Relaxed structures: PbCd2SSe2

Biaxial strain was applied to PbCd2SSe2 in the (0001) plane. Positive strain is tensile. Indices refer to the conventional cell of the ordered crystal (P-3m1). The atoms and the rest of the lattice relaxed, so that the only stress is the imposed one.

PbCd2SSe2 (P-3m1), +1.2% biaxial strain in the (0001) plane, relaxed in PBE:
{"group": "P-3m1", "cell": {"a": 4.155, "c": 9.987}, "sites": [["Cd", "2d", "1/3", "2/3", 0.3496], ["Pb", "1a", 0, 0, 0], ["S", "1b", 0, 0, 0.5], ["Se", "2d", "1/3", "2/3", 0.8079]]}

PbCd2SSe2 (P-3m1), +2.4% biaxial strain in the (0001) plane, relaxed in PBE:
{"group": "P-3m1", "cell": {"a": 4.204, "c": 9.873}, "sites": [["Cd", "2d", "1/3", "2/3", 0.3494], ["Pb", "1a", 0, 0, 0], ["S", "1b", 0, 0, 0.5], ["Se", "2d", "1/3", "2/3", 0.808]]}

PbCd2SSe2 (P-3m1), +3.6% biaxial strain in the (0001) plane, relaxed in PBE:
{"group": "P-3m1", "cell": {"a": 4.253, "c": 9.758}, "sites": [["Cd", "2d", "1/3", "2/3", 0.3492], ["Pb", "1a", 0, 0, 0], ["S", "1b", 0, 0, 0.5], ["Se", "2d", "1/3", "2/3", 0.808]]}

PbCd2SSe2 (P-3m1), +3.6% biaxial strain in the (0001) plane, other dimensions held, relaxed in PBE:
{"group": "P-3m1", "cell": {"a": 4.253, "c": 10.102}, "sites": [["Cd", "2d", "1/3", "2/3", 0.349], ["Pb", "1a", 0, 0, 0], ["S", "1b", 0, 0, 0.5], ["Se", "2d", "1/3", "2/3", 0.8083]]}
